Relaxed structures: Bi4SSe5

In a sheet of Bi4SSe5, every Bi atom was replaced by As, In or Sb. Each began in the structure of Bi4SSe5, and the atoms and the in-plane lattice relaxed within its symmetry.

A sheet of Bi4SSe5, relaxed in PBEsol (GPAW):
10
Lattice="7.0775 0 0 0 4.0865 0 0 0 19.9652" pbc="T T F"
Se 4.709 0 6.499
Se 1.194 2.043 6.573
Bi 2.392 0 8.145
Bi 5.874 2.043 8.084
Se 0 0 9.983
S 3.539 2.043 9.983
Bi 4.685 0 11.82
Bi 1.204 2.043 11.881
Se 5.884 2.043 13.392
Se 2.368 0 13.466

A sheet of As4SSe5, unstable to distortion according to a learned potential, relaxed in PBEsol (GPAW):
10
Lattice="6.4357 0 0 0 3.7171 0 0 0 18.9506" pbc="T T F"
Se 4.283 0 6.286
Se 1.085 1.859 6.358
As 2.176 0 7.822
As 5.342 1.859 7.764
Se 0 0 9.475
S 3.218 1.859 9.475
As 4.26 0 11.129
As 1.094 1.859 11.187
Se 5.351 1.859 12.593
Se 2.153 0 12.664

A sheet of In4SSe5, unstable to distortion according to a learned potential, relaxed in PBEsol (GPAW):
10
Lattice="6.7726 0 0 0 3.9059 0 0 0 19.4765" pbc="T T F"
Se 4.506 0 6.574
Se 1.155 1.953 6.6
In 5.639 1.953 7.909
In 2.284 0 7.969
Se 0 0 9.738
S 3.386 1.953 9.738
In 4.489 0 11.508
In 1.133 1.953 11.568
Se 2.267 0 12.903
Se 5.617 1.953 12.876

A sheet of Sb4SSe5, relaxed in PBEsol (GPAW):
10
Lattice="6.8713 0 0 0 3.9677 0 0 0 19.3809" pbc="T T F"
Se 4.573 0 6.276
Se 1.16 1.984 6.36
Sb 5.704 1.984 7.846
Sb 2.327 0 7.916
Se 0 0 9.69
S 3.436 1.984 9.69
Sb 4.544 0 11.465
Sb 1.168 1.984 11.535
Se 5.711 1.984 13.021
Se 2.298 0 13.105
